Relaxed structures: PtCu

In PtCu, one Pt atom in 16 was replaced by Zn or Pd. All runs used one cell of 32 atoms, in which the atoms and the lattice relaxed.

Zn substituting for Pt in PtCu (R-3m), 1 in 16, relaxed in PBEsol (VASP):
{"group": "R-3m", "cell": {"a": 10.781, "c": 12.733}, "sites": [["Cu", "3b", 0, 0, 0.5], ["Cu", "9d", 0, 0.5, 0.5], ["Cu", "18g", 0, 0.2506, 0.5], ["Cu", "18h", 0.0825, 0.1649, 0.1663], ["Pt", "9e", 0, 0.5, 0], ["Pt", "18f", 0, 0.2484, 0], ["Pt", "18h", 0.0837, 0.1673, 0.6667], ["Zn", "3a", 0, 0, 0]]}

Pd substituting for Pt in PtCu (R-3m), 1 in 16, relaxed in PBEsol (VASP):
{"group": "R-3m", "cell": {"a": 10.779, "c": 12.764}, "sites": [["Cu", "3b", 0, 0, 0.5], ["Cu", "9d", 0, 0.5, 0.5], ["Cu", "18g", 0, 0.2499, 0.5], ["Cu", "18h", 0.0833, 0.1666, 0.1663], ["Pd", "3a", 0, 0, 0], ["Pt", "9e", 0, 0.5, 0], ["Pt", "18f", 0, 0.25, 0], ["Pt", "18h", 0.0834, 0.1669, 0.6669]]}
